Relaxed structures: Fe8Co7Ni

Biaxial strain was applied to Fe8Co7Ni in the (001) plane. Positive strain is tensile. The atoms and the rest of the lattice relaxed, so that the only stress is the imposed one.

Fe8Co7Ni (P4/mmm), spin-polarized, relaxed in PBE (VASP):
{"group": "P4/mmm", "cell": {"a": 2.848, "c": 22.73}, "sites": [["Co", "1d", 0.5, 0.5, 0.5], ["Co", "2h", 0.5, 0.5, 0.1245], ["Co", "2h", 0.5, 0.5, 0.2498], ["Co", "2h", 0.5, 0.5, 0.3749], ["Fe", "2g", 0, 0, 0.0631], ["Fe", "2g", 0, 0, 0.1873], ["Fe", "2g", 0, 0, 0.3123], ["Fe", "2g", 0, 0, 0.4375], ["Ni", "1c", 0.5, 0.5, 0]]}

Fe8Co7Ni (P4/mmm), -1% biaxial strain in the (001) plane, spin-polarized, relaxed in PBE (VASP):
{"group": "P4/mmm", "cell": {"a": 2.819, "c": 23.032}, "sites": [["Co", "1d", 0.5, 0.5, 0.5], ["Co", "2h", 0.5, 0.5, 0.1255], ["Co", "2h", 0.5, 0.5, 0.2504], ["Co", "2h", 0.5, 0.5, 0.3752], ["Fe", "2g", 0, 0, 0.0637], ["Fe", "2g", 0, 0, 0.188], ["Fe", "2g", 0, 0, 0.3128], ["Fe", "2g", 0, 0, 0.4376], ["Ni", "1c", 0.5, 0.5, 0]]}

Fe8Co7Ni (P4/mmm), -0.5% biaxial strain in the (001) plane, spin-polarized, relaxed in PBE (VASP):
{"group": "P4/mmm", "cell": {"a": 2.833, "c": 22.875}, "sites": [["Co", "1d", 0.5, 0.5, 0.5], ["Co", "2h", 0.5, 0.5, 0.125], ["Co", "2h", 0.5, 0.5, 0.2501], ["Co", "2h", 0.5, 0.5, 0.375], ["Fe", "2g", 0, 0, 0.0634], ["Fe", "2g", 0, 0, 0.1876], ["Fe", "2g", 0, 0, 0.3125], ["Fe", "2g", 0, 0, 0.4375], ["Ni", "1c", 0.5, 0.5, 0]]}

Fe8Co7Ni (P4/mmm), +0.5% biaxial strain in the (001) plane, spin-polarized, relaxed in PBE (VASP):
{"group": "P4/mmm", "cell": {"a": 2.862, "c": 22.592}, "sites": [["Co", "1d", 0.5, 0.5, 0.5], ["Co", "2h", 0.5, 0.5, 0.1241], ["Co", "2h", 0.5, 0.5, 0.2496], ["Co", "2h", 0.5, 0.5, 0.3748], ["Fe", "2g", 0, 0, 0.0628], ["Fe", "2g", 0, 0, 0.187], ["Fe", "2g", 0, 0, 0.3122], ["Fe", "2g", 0, 0, 0.4374], ["Ni", "1c", 0.5, 0.5, 0]]}

Fe8Co7Ni (P4/mmm), +1% biaxial strain in the (001) plane, spin-polarized, relaxed in PBE (VASP):
{"group": "P4/mmm", "cell": {"a": 2.876, "c": 22.457}, "sites": [["Co", "1d", 0.5, 0.5, 0.5], ["Co", "2h", 0.5, 0.5, 0.1238], ["Co", "2h", 0.5, 0.5, 0.2494], ["Co", "2h", 0.5, 0.5, 0.3747], ["Fe", "2g", 0, 0, 0.0626], ["Fe", "2g", 0, 0, 0.1868], ["Fe", "2g", 0, 0, 0.312], ["Fe", "2g", 0, 0, 0.4374], ["Ni", "1c", 0.5, 0.5, 0]]}

Fe8Co7Ni (P4/mmm), +1% biaxial strain in the (001) plane, other dimensions held, spin-polarized, relaxed in PBE (VASP):
{"group": "P4/mmm", "cell": {"a": 2.876, "c": 22.73}, "sites": [["Co", "1d", 0.5, 0.5, 0.5], ["Co", "2h", 0.5, 0.5, 0.1242], ["Co", "2h", 0.5, 0.5, 0.2497], ["Co", "2h", 0.5, 0.5, 0.3748], ["Fe", "2g", 0, 0, 0.0629], ["Fe", "2g", 0, 0, 0.1871], ["Fe", "2g", 0, 0, 0.3122], ["Fe", "2g", 0, 0, 0.4374], ["Ni", "1c", 0.5, 0.5, 0]]}
